Relaxed structures: Lu2PBi

Films of Lu2PBi with (11-20) faces were cut to different thicknesses. Each has the bulk's composition, and bare surfaces. Indices refer to the conventional cell of the ordered crystal (R-3m). The in-plane lattice was held at the bulk's, and all atoms relaxed.

Lu2PBi (R-3m), relaxed in PBEsol (VASP):
{"group": "R-3m", "cell": {"a": 4.01, "c": 20.772}, "sites": [["Bi", "3a", 0, 0, 0], ["Lu", "6c", 0, 0, 0.238], ["P", "3b", 0, 0, 0.5]]}

The (11-20) surface of Lu2PBi (R-3m), 4.0 Å film, relaxed in PBEsol (VASP):
8
Lattice="7.3007 0.0003 0 -2.2026 6.5865 0 0 0 15.005" pbc="T T F"
Bi -1.101 3.293 5.928
P 3.65 0 6.686
Lu 1.375 1.494 6.872
Lu 3.723 5.093 6.872
Lu 4.824 1.799 8.133
Lu 0.274 4.787 8.133
P 2.549 3.293 8.319
Bi 0 0 9.077

The (11-20) surface of Lu2PBi (R-3m), 6.0 Å film, relaxed in PBEsol (VASP):
12
Lattice="7.3007 0.0003 0 -2.2026 6.5865 0 0 0 17.01" pbc="T T F"
Bi -1.101 3.293 6.098
P 3.65 0 6.574
Lu 1.551 1.662 6.608
Lu 3.547 4.925 6.608
Bi 0 0 8.505
Lu 4.747 1.615 8.505
P 2.549 3.293 8.505
Lu 0.351 4.972 8.505
P 3.65 0 10.436
Lu 1.551 1.662 10.402
Lu 3.547 4.925 10.402
Bi -1.101 3.293 10.912

The (11-20) surface of Lu2PBi (R-3m), 8.0 Å film, relaxed in PBEsol (VASP):
16
Lattice="7.3007 0.0003 0 -2.2026 6.5865 0 0 0 19.015" pbc="T T F"
Bi -1.101 3.293 6.112
P 3.65 0 6.535
Lu 1.495 1.665 6.699
Lu 3.603 4.922 6.699
Lu 4.727 1.6 8.348
Lu 0.371 4.987 8.348
P 2.549 3.293 8.541
Bi 0 0 8.561
P 3.65 0 10.474
Bi -1.101 3.293 10.454
Lu 1.472 1.693 10.667
Lu 3.626 4.894 10.667
Lu 4.704 1.629 12.316
Lu 0.394 4.958 12.316
P 2.549 3.293 12.48
Bi 0 0 12.903
